Relaxed structures: InGa3O6

In InGa3O6, every In atom was replaced by Al, Sc, Gd or Lu. Each began in the structure of InGa3O6, and the atoms and the lattice relaxed within its symmetry.

LuGa3O6 (Cm), relaxed in PBE (doubtful):
{"group": "Cm", "cell": {"a": 11.834, "b": 3.261, "c": 7.044, "beta": 110.44}, "sites": [["Ga", "2a", 0.0991, 0, 0.8108], ["Ga", "2a", 0.1414, 0.5, 0.4235], ["Ga", "2a", 0.3491, 0, 0.689], ["Lu", "2a", 0.3542, 0.5, 0.1592], ["O", "2a", 0.0192, 0.5, 0.7315], ["O", "2a", 0.1637, 0, 0.5869], ["O", "2a", 0.22, 0, 0.0534], ["O", "2a", 0.3034, 0.5, 0.4476], ["O", "2a", 0.3612, 0.5, 0.848], ["O", "2a", 0.4887, 0, 0.2501]]}

GdGa3O6 (Cm), held on the lattice of InGa3O6, spin-polarized, relaxed in PBE:
{"group": "Cm", "cell": {"a": 12.55, "b": 3.159, "c": 6.135, "beta": 104.54}, "sites": [["Ga", "2a", 0.1674, 0.5, 0.3152], ["Ga", "2a", 0.3359, 0, 0.6754], ["Ga", "2a", 0.406, 0.5, 0.195], ["Gd", "2a", 0.0972, 0, 0.7977], ["O", "2a", 0.1777, 0, 0.1386], ["O", "2a", 0.1813, 0, 0.5357], ["O", "2a", 0.3183, 0.5, 0.8884], ["O", "2a", 0.3346, 0.5, 0.4378], ["O", "2a", 0.4863, 0, 0.7647], ["O", "2a", 0.4953, 0, 0.2515]]}
